Relaxed structures: TaMo2CrN4

One point defect at a time was put into TaMo2CrN4: Cr vacancy; Ta vacancy. The perfect cell has 32 atoms. Its lattice was held, and the atoms relaxed.

A neutral Cr vacancy in TaMo2CrN4 (P-6m2), 32-atom cell, relaxed in PBEsol (VASP):
{"group": "P-6m2", "cell": {"a": 5.642, "c": 11.101}, "sites": [["Cr", "3j", 0.0064, 0.5032, 0], ["Mo", "2g", 0, 0, 0.2265], ["Mo", "6n", 0.5043, 0.0086, 0.2405], ["N", "2h", "1/3", "2/3", 0.3687], ["N", "2i", "2/3", "1/3", 0.1071], ["N", "6n", 0.1704, 0.3407, 0.1157], ["N", "6n", 0.3333, 0.1667, 0.3715], ["Ta", "1b", 0, 0, 0.5], ["Ta", "3k", 0.5001, 0.0003, 0.5]]}

A neutral Ta vacancy in TaMo2CrN4 (P-6m2), 32-atom cell, relaxed in PBEsol (VASP):
{"group": "P-6m2", "cell": {"a": 5.642, "c": 11.101}, "sites": [["Cr", "1a", 0, 0, 0], ["Cr", "3j", 0.0027, 0.5013, 0], ["Mo", "2g", 0, 0, 0.2505], ["Mo", "6n", 0.5021, 0.0043, 0.2419], ["N", "2h", "1/3", "2/3", 0.3736], ["N", "2i", "2/3", "1/3", 0.1108], ["N", "6n", 0.1667, 0.3334, 0.1105], ["N", "6n", 0.3373, 0.1686, 0.3675], ["Ta", "3k", 0.504, 0.008, 0.5]]}
